Orthorhombic Ru3CoPt2Ni2 from first principles

Ru3CoPt2Ni2 was built from Fe3CoPt2Ni2 (Pmmm; itself made from Fe3Pt2Ni3 by substitution) by replacing Fe by Ru.

Method
Structure relaxed by PBEsol in the program VASP. Also run on that structure: r2SCAN (VASP) and TM (VASP). Relaxed separately: the machine-learned potential PET-OMat-S.

Computing times, on virtual CPUs of a shared Intel Xeon server
Method | k-points | One run
PBEsol (VASP) | 11×11×6 | not given
r2SCAN (VASP) | 11×11×6 | not given
TM (VASP) | 11×11×6 | not given
PET-OMat-S | n/a | under 1 s on 1 CPU
PBEsol+DMFT (w2dynamics) | 10×10×6 | 15 min on 16 CPUs
One run is the wall time to compute the 8-atom cell from scratch, at fixed geometry with those k-points, plus any analysis of its bands, orbitals and charges, which differs between methods. DMFT's k-points and times are for primitive cells, which can have fewer atoms, and one run covers its bands and all the iterations of its loop.

TM is Tao and Mo's meta-GGA, which comes from an expansion of the density matrix. The density of states is a broadened average over interpolated bands, and can be 20% or more from the value at the Fermi level itself. The spins were started parallel, and another order may lie lower.

Properties
Property | Method and value
Formation energy (eV/atom) | PBEsol gives 0.085, PET-OMat-S gives 0.084
Spin moment per atom (μB) | PBEsol gives 0.31, r2SCAN gives 0.88, TM gives 0.46
Volume per atom (Å³) | PBEsol gives 12.71, PET-OMat-S gives 13.20
Bulk modulus (GPa) | PET-OMat-S gives 229
Density of states at E_F (states/eV per atom) | PBEsol gives 1.45, r2SCAN gives 0.91, TM gives 1.30

It has no band gap in PBEsol, and the states at the Fermi level are mainly Ru d and Ni d. Dynamical mean-field theory (PBEsol+DMFT in w2dynamics; U = 7.3 eV and J = 0.88 eV on Co d; U = 8.5 eV and J = 0.93 eV on Ni d; U = 4.7 eV and J = 0.62 eV on Ru d) describes the paramagnet at 600 K. Such results depend on U and J. The paramagnet is a Fermi liquid. It has a mass enhancement of 1.6 and unscreened d moments of up to 0.7 μB.

Stability
At 0 K, PET-OMat-S finds no imaginary vibration in a supercell of 32 atoms. In PBEsol it is unstable against its elements.

Structure
The crystal is orthorhombic, Pmmm (No. 47), with a = 3.721 Å, b = 3.757 Å, c = 7.274 Å. Its sites are Ru 2t (1/2, 1/2, 0.246), 1g (0, 1/2, 1/2); Co 1b (1/2, 0, 0); Ni 1e (0, 1/2, 0), 1d (1/2, 0, 1/2); Pt 2q (0, 0, 0.243).